Relaxed structures: MoSSe

In MoSSe, one Mo atom in 12 (next to 3 S and 3 Se) was replaced by Cr, Fe or Re. All runs used one cell of 36 atoms, in which the atoms and the lattice relaxed.

Cr substituting for Mo (next to 3 S and 3 Se) in MoSSe (P3m1), 1 in 12, relaxed in r2SCAN+D3(BJ) (VASP):
{"group": "P3m1", "cell": {"a": 6.455, "c": 18.919}, "sites": [["Cr", "1a", 0, 0, 0.3238], ["Mo", "1b", "1/3", "2/3", 0.6699], ["Mo", "1c", "2/3", "1/3", 0.0046], ["Mo", "3d", 0.0012, 0.5006, 0.3228], ["Mo", "3d", 0.1667, 0.3333, 0.0048], ["Mo", "3d", 0.3334, 0.1667, 0.6698], ["S", "1a", 0, 0, 0.0858], ["S", "1a", 0, 0, 0.9236], ["S", "1b", "1/3", "2/3", 0.2419], ["S", "3d", 0.0001, 0.5001, 0.9236], ["S", "3d", 0.3219, 0.161, 0.2454], ["S", "3d", 0.5002, 0.0004, 0.0859], ["Se", "1b", "1/3", "2/3", 0.4126], ["Se", "1c", "2/3", "1/3", 0.5806], ["Se", "1c", "2/3", "1/3", 0.7588], ["Se", "3d", 0.1666, 0.3332, 0.7588], ["Se", "3d", 0.1667, 0.3334, 0.5809], ["Se", "3d", 0.3244, 0.1622, 0.4102]]}

Cr substituting for Mo (next to 3 S and 3 Se) in MoSSe (P3m1), 1 in 12, relaxed in rev-vdW-DF2 (VASP):
{"group": "P3m1", "cell": {"a": 6.457, "c": 18.935}, "sites": [["Cr", "1a", 0, 0, 0.3234], ["Mo", "1b", "1/3", "2/3", 0.67], ["Mo", "1c", "2/3", "1/3", 0.0048], ["Mo", "3d", 0.0016, 0.5008, 0.3224], ["Mo", "3d", 0.1667, 0.3333, 0.0049], ["Mo", "3d", 0.3335, 0.1667, 0.6699], ["S", "1a", 0, 0, 0.0866], ["S", "1a", 0, 0, 0.9231], ["S", "1b", "1/3", "2/3", 0.2408], ["S", "3d", 0.0002, 0.5001, 0.9231], ["S", "3d", 0.3216, 0.1608, 0.2444], ["S", "3d", 0.5002, 0.0005, 0.0867], ["Se", "1b", "1/3", "2/3", 0.4133], ["Se", "1c", "2/3", "1/3", 0.5797], ["Se", "1c", "2/3", "1/3", 0.7599], ["Se", "3d", 0.1666, 0.3332, 0.7599], ["Se", "3d", 0.1667, 0.3334, 0.58], ["Se", "3d", 0.3245, 0.1622, 0.4108]]}

Fe substituting for Mo (next to 3 S and 3 Se) in MoSSe (P3m1), 1 in 12, spin-polarized, relaxed in r2SCAN+D3(BJ) (VASP):
{"group": "P3m1", "cell": {"a": 6.476, "c": 18.915}, "sites": [["Fe", "1a", 0, 0, 0.3241], ["Mo", "1b", "1/3", "2/3", 0.6702], ["Mo", "1c", "2/3", "1/3", 0.0047], ["Mo", "3d", 0.0017, 0.5009, 0.3214], ["Mo", "3d", 0.1667, 0.3333, 0.0049], ["Mo", "3d", 0.3334, 0.1667, 0.6702], ["S", "1a", 0, 0, 0.0857], ["S", "1a", 0, 0, 0.9239], ["S", "1b", "1/3", "2/3", 0.2409], ["S", "3d", 0.0002, 0.5001, 0.9238], ["S", "3d", 0.3232, 0.1616, 0.2455], ["S", "3d", 0.5004, 0.0007, 0.0858], ["Se", "1b", "1/3", "2/3", 0.411], ["Se", "1c", "2/3", "1/3", 0.5814], ["Se", "1c", "2/3", "1/3", 0.759], ["Se", "3d", 0.1666, 0.3333, 0.7589], ["Se", "3d", 0.1667, 0.3334, 0.5813], ["Se", "3d", 0.3301, 0.1651, 0.4104]]}

Fe substituting for Mo (next to 3 S and 3 Se) in MoSSe (P3m1), 1 in 12, spin-polarized, relaxed in rev-vdW-DF2 (VASP):
{"group": "P3m1", "cell": {"a": 6.472, "c": 18.922}, "sites": [["Fe", "1a", 0, 0, 0.3229], ["Mo", "1b", "1/3", "2/3", 0.6701], ["Mo", "1c", "2/3", "1/3", 0.0049], ["Mo", "3d", 0.0028, 0.5014, 0.3213], ["Mo", "3d", 0.1667, 0.3333, 0.0052], ["Mo", "3d", 0.3336, 0.1668, 0.6701], ["S", "1a", 0, 0, 0.0867], ["S", "1a", 0, 0, 0.9234], ["S", "1b", "1/3", "2/3", 0.2397], ["S", "3d", 0.0003, 0.5002, 0.9233], ["S", "3d", 0.3199, 0.16, 0.2452], ["S", "3d", 0.5004, 0.0009, 0.0868], ["Se", "1b", "1/3", "2/3", 0.4123], ["Se", "1c", "2/3", "1/3", 0.5801], ["Se", "1c", "2/3", "1/3", 0.76], ["Se", "3d", 0.1666, 0.3333, 0.7599], ["Se", "3d", 0.1667, 0.3334, 0.5802], ["Se", "3d", 0.3281, 0.1641, 0.4108]]}

Re substituting for Mo (next to 3 S and 3 Se) in MoSSe (P3m1), 1 in 12, spin-polarized, relaxed in r2SCAN+D3(BJ) (VASP):
{"group": "P3m1", "cell": {"a": 6.472, "c": 18.929}, "sites": [["Mo", "1b", "1/3", "2/3", 0.6701], ["Mo", "1c", "2/3", "1/3", 0.0042], ["Mo", "3d", 0.003, 0.5015, 0.3231], ["Mo", "3d", 0.1666, 0.3332, 0.0043], ["Mo", "3d", 0.3335, 0.1667, 0.67], ["Re", "1a", 0, 0, 0.3229], ["S", "1a", 0, 0, 0.0853], ["S", "1a", 0, 0, 0.9233], ["S", "1b", "1/3", "2/3", 0.2425], ["S", "3d", 0.0001, 0.5, 0.9233], ["S", "3d", 0.3305, 0.1652, 0.2437], ["S", "3d", 0.5001, 0.0002, 0.0852], ["Se", "1b", "1/3", "2/3", 0.4132], ["Se", "1c", "2/3", "1/3", 0.5811], ["Se", "1c", "2/3", "1/3", 0.7588], ["Se", "3d", 0.1666, 0.3332, 0.7588], ["Se", "3d", 0.1667, 0.3335, 0.5812], ["Se", "3d", 0.3321, 0.166, 0.4124]]}

Re substituting for Mo (next to 3 S and 3 Se) in MoSSe (P3m1), 1 in 12, spin-polarized, relaxed in rev-vdW-DF2 (VASP):
{"group": "P3m1", "cell": {"a": 6.462, "c": 18.968}, "sites": [["Mo", "1b", "1/3", "2/3", 0.6702], ["Mo", "1c", "2/3", "1/3", 0.0043], ["Mo", "3d", 0.0029, 0.5015, 0.3229], ["Mo", "3d", 0.1666, 0.3333, 0.0043], ["Mo", "3d", 0.3337, 0.1668, 0.6701], ["Re", "1a", 0, 0, 0.3224], ["S", "1a", 0, 0, 0.086], ["S", "1a", 0, 0, 0.9226], ["S", "1b", "1/3", "2/3", 0.2415], ["S", "3d", 0.0001, 0.5, 0.9226], ["S", "3d", 0.331, 0.1655, 0.2425], ["S", "3d", 0.5001, 0.0002, 0.0859], ["Se", "1b", "1/3", "2/3", 0.4142], ["Se", "1c", "2/3", "1/3", 0.5802], ["Se", "1c", "2/3", "1/3", 0.76], ["Se", "3d", 0.1666, 0.3332, 0.7599], ["Se", "3d", 0.1667, 0.3335, 0.5803], ["Se", "3d", 0.3331, 0.1666, 0.4137]]}
